Relaxed structures: GeSiCSn

A uniaxial stress strained GeSiCSn along [11-20]. Positive strain is tensile. Indices refer to the conventional cell of the ordered crystal (P3m1). The atoms and the rest of the lattice relaxed, so that the only stress is the imposed one.

GeSiCSn (P3m1), -0.8% uniaxial strain along [11-20], relaxed in PBE (GPAW):
{"group": "Cm", "cell": {"a": 6.511, "b": 3.72, "c": 6.248, "beta": 90.0}, "sites": [["C", "2a", 0.334, 0, 0.35], ["Ge", "2a", 0.1656, 0.5, 0.8915], ["Si", "2a", 0.3338, 0, 0.0429], ["Sn", "2a", 0.1665, 0.5, 0.4655]]}

GeSiCSn (P3m1), -1.6% uniaxial strain along [11-20], relaxed in PBE (GPAW):
{"group": "Cm", "cell": {"a": 6.526, "b": 3.69, "c": 6.253, "beta": 90.01}, "sites": [["C", "2a", 0.3347, 0, 0.3499], ["Ge", "2a", 0.1646, 0.5, 0.8912], ["Si", "2a", 0.3343, 0, 0.0432], ["Sn", "2a", 0.1664, 0.5, 0.4656]]}

GeSiCSn (P3m1), -2.4% uniaxial strain along [11-20], relaxed in PBE (GPAW):
{"group": "Cm", "cell": {"a": 6.542, "b": 3.66, "c": 6.259, "beta": 90.04}, "sites": [["C", "2a", 0.3356, 0, 0.3498], ["Ge", "2a", 0.1633, 0.5, 0.8908], ["Si", "2a", 0.3346, 0, 0.0436], ["Sn", "2a", 0.1665, 0.5, 0.4657]]}

GeSiCSn (P3m1), -2.4% uniaxial strain along [11-20], other dimensions held, relaxed in PBE (GPAW):
{"group": "Cm", "cell": {"a": 6.495, "b": 3.66, "c": 6.244, "beta": 90.0}, "sites": [["C", "2a", 0.3351, 0, 0.65], ["Ge", "2a", 0.1641, 0.5, 0.1096], ["Si", "2a", 0.3344, 0, 0.9564], ["Sn", "2a", 0.1664, 0.5, 0.5341]]}
